Relaxed structures: Li4TeSeO8

Biaxial strain was applied to Li4TeSeO8 in the (001) plane. Positive strain is tensile. Indices refer to the conventional cell of the ordered crystal (Amm2). The atoms and the rest of the lattice relaxed, so that the only stress is the imposed one.

Li4TeSeO8 (Amm2), -3% biaxial strain in the (001) plane, relaxed in PBEsol (VASP):
{"group": "Amm2", "cell": {"a": 6.086, "b": 5.664, "c": 9.006}, "sites": [["Li", "2a", 0, 0, 0.8424], ["Li", "2b", 0.5, 0, 0.155], ["Li", "4c", 0.251, 0, 0.494], ["O", "4c", 0.2421, 0, 0.2675], ["O", "4c", 0.2808, 0, 0.7467], ["O", "4d", 0, 0.2458, 0.014], ["O", "4e", 0.5, 0.2272, 0.9767], ["Se", "2b", 0.5, 0, 0.8563], ["Te", "2a", 0, 0, 0.1486]]}

Li4TeSeO8 (Amm2), -1.5% biaxial strain in the (001) plane, relaxed in PBEsol (VASP):
{"group": "Amm2", "cell": {"a": 6.18, "b": 5.752, "c": 8.869}, "sites": [["Li", "2a", 0, 0, 0.8371], ["Li", "2b", 0.5, 0, 0.159], ["Li", "4c", 0.2507, 0, 0.4966], ["O", "4c", 0.2398, 0, 0.2683], ["O", "4c", 0.2832, 0, 0.7446], ["O", "4d", 0, 0.2442, 0.0135], ["O", "4e", 0.5, 0.2248, 0.9767], ["Se", "2b", 0.5, 0, 0.8555], ["Te", "2a", 0, 0, 0.1488]]}

Li4TeSeO8 (Amm2), +1.5% biaxial strain in the (001) plane, relaxed in PBEsol (VASP):
{"group": "Amm2", "cell": {"a": 6.368, "b": 5.927, "c": 8.63}, "sites": [["Li", "2a", 0, 0, 0.8273], ["Li", "2b", 0.5, 0, 0.1666], ["Li", "4c", 0.2503, 0, 0.5001], ["O", "4c", 0.2357, 0, 0.2697], ["O", "4c", 0.2877, 0, 0.7416], ["O", "4d", 0, 0.2407, 0.0132], ["O", "4e", 0.5, 0.2201, 0.9766], ["Se", "2b", 0.5, 0, 0.8543], ["Te", "2a", 0, 0, 0.1493]]}

Li4TeSeO8 (Amm2), +3% biaxial strain in the (001) plane, relaxed in PBEsol (VASP):
{"group": "Amm2", "cell": {"a": 6.462, "b": 6.014, "c": 8.532}, "sites": [["Li", "2a", 0, 0, 0.823], ["Li", "2b", 0.5, 0, 0.1702], ["Li", "4c", 0.2503, 0, 0.5011], ["O", "4c", 0.2337, 0, 0.2701], ["O", "4c", 0.2897, 0, 0.7406], ["O", "4d", 0, 0.2387, 0.0133], ["O", "4e", 0.5, 0.2178, 0.9766], ["Se", "2b", 0.5, 0, 0.8539], ["Te", "2a", 0, 0, 0.1497]]}

Li4TeSeO8 (Amm2), +3% biaxial strain in the (001) plane, other dimensions held, relaxed in PBEsol (VASP):
{"group": "Amm2", "cell": {"a": 6.462, "b": 6.014, "c": 8.741}, "sites": [["Li", "2a", 0, 0, 0.8283], ["Li", "2b", 0.5, 0, 0.1665], ["Li", "4c", 0.2494, 0, 0.4992], ["O", "4c", 0.2329, 0, 0.2684], ["O", "4c", 0.2899, 0, 0.7431], ["O", "4d", 0, 0.238, 0.0152], ["O", "4e", 0.5, 0.2176, 0.9748], ["Se", "2b", 0.5, 0, 0.8543], ["Te", "2a", 0, 0, 0.1494]]}
